Crystal record: Sc2In2Al3Sb7 (Cm)

This crystal was modelled from Sc2In2Ga3N7 (Cm; itself made from ScN by substitution) by replacing Ga by Al, then replacing N by Sb.

We optimised the atoms and lattice with plane-wave r2SCAN in VASP, keeping the symmetry. We then ran TASK (VASP) on the result. For comparison we relaxed it with PBEsol (VASP) and the machine-learned potential PET-OMat-S.

Computing times, on virtual CPUs of a shared AMD EPYC server
Method | k-points | One run
r2SCAN (VASP) | 7×7×4 | 4.2 min on 16 CPUs
PBEsol (VASP) | 7×7×4 | 3.7 min on 8 CPUs
TASK (VASP) | 7×7×4 | 31 min on 8 CPUs
HSE06 (VASP) | 4×4×2 | 37 min on 16 CPUs
PET-OMat-S | n/a | under 1 s on 1 CPU
One run is the wall time to compute the 14-atom cell from scratch, at fixed geometry with those k-points, plus any analysis of its bands, orbitals and charges, which differs between methods.

TASK is a meta-GGA for band gaps, whose exchange depends strongly on the kinetic energy density, with LDA correlation. The density of states is a broadened average over interpolated bands, and can be 20% or more from the value at the Fermi level itself.

The crystal is monoclinic (Cm). Its primitive cell in extended XYZ format, in Å:
14
Lattice="-2.9488 -6.55 -0.0194 2.9488 -6.55 -0.0194 0 1.395 9.3092" pbc="T T T"
Sb 0 -9.256 7.902
Sb 0 0.162 6.59
Sb 0 -3.902 5.128
Sb 0 -7.644 4.015
Sb 0 -11.946 2.573
Sb 0 -2.548 1.466
Sb 0 -6.554 0.073
Sc 0 -6.434 6.717
Sc 0 -10.366 5.117
Al 0 -0.045 0.003
Al 0 -1.32 4.085
Al 0 -5.239 2.58
In 0 -2.462 7.992
In 0 -9.226 1.362

Method | Formation energy (eV/atom) | Volume per atom (Å³) | Density of states within 0.4 eV of E_F (states/eV per atom)
r2SCAN | −0.232 | 25.67 | 0.42
PBEsol | −0.180 | 24.98 | 0.47
PET-OMat-S | −0.150 | 26.65 | n/a
TASK | n/a | n/a | 0.36

It has no band gap in r2SCAN.

At 0 K, PET-OMat-S finds a vibration that is very soft or unstable.